Computed properties of HfTaZr2Ge2 (P4mm)

HfTaZr2Ge2 was modelled from HfTaV2Ge2 (P4mm) by replacing V by Zr.

The geometry is from r2SCAN (our DFT code, 500 eV cutoff) under symmetry constraints. Values from the hybrid HSE06 (our DFT code), PBEsol (our DFT code) and the machine-learned potential PET-OMAD-S follow a separate relaxation.

Computing times, on virtual CPUs of a shared AMD EPYC server
Method | k-points | One run
r2SCAN (our DFT code) | 10×10×5 | 76 s on 1 CPU
PBEsol (our DFT code) | 10×10×5 | 44 s on 1 CPU
LAK (VASP) | 10×10×5 | not given
MS-B86bl (VASP) | 10×10×5 | not given
HSE06 (our DFT code) | 8×8×4 | 58 s on 4 CPUs
PET-OMAD-S | n/a | under 1 s on 1 CPU
One run is the wall time to compute the 6-atom cell from scratch, at fixed geometry with those k-points, plus any analysis of its bands, orbitals and charges, which differs between methods.

HSE06 tends to make a metal's bands too wide and its moments too large, so a GGA is often nearer to measurement. The density of states is a broadened average over interpolated bands, and can be 20% or more from the value at the Fermi level itself.

The crystal is tetragonal (P4mm). Its primitive cell in extended XYZ format, in Å:
6
Lattice="3.854 0 0 0 3.854 0 0 0 7.6283" pbc="T T T"
Zr 1.927 0 4.817
Zr 0 1.927 4.817
Ge 0 0 2.721
Ge 1.927 1.927 6.957
Hf 0 0 0.034
Ta 1.927 1.927 2.031

Property | Method and value
Formation energy (eV/atom) | r2SCAN gives −0.445, HSE06 gives −0.466, PBEsol gives −0.470, PET-OMAD-S gives −0.486
Volume per atom (Å³) | r2SCAN gives 18.88, HSE06 gives 18.84, PBEsol gives 18.41, PET-OMAD-S gives 18.44
Bulk modulus (GPa) | r2SCAN gives 139, HSE06 gives 141, PBEsol gives 144
Density of states at E_F (states/eV per atom) | r2SCAN gives 0.65, HSE06 gives 0.59, PBEsol gives 0.64
Shear modulus (GPa) | r2SCAN gives 54, HSE06 gives 51, PBEsol gives 54
Debye temperature from elasticity (K) | r2SCAN gives 290, HSE06 gives 281, PBEsol gives 288
Highest phonon at Γ (cm⁻¹) | HSE06 gives 293, PBEsol gives 275, PET-OMAD-S gives 286

It has no band gap in r2SCAN, and the states at the Fermi level are mainly Zr d and Ta d. It has none in HSE06 either.

At 0 K, PBEsol finds no imaginary vibration at the zone centre, though PET-OMAD-S finds it unstable against strain.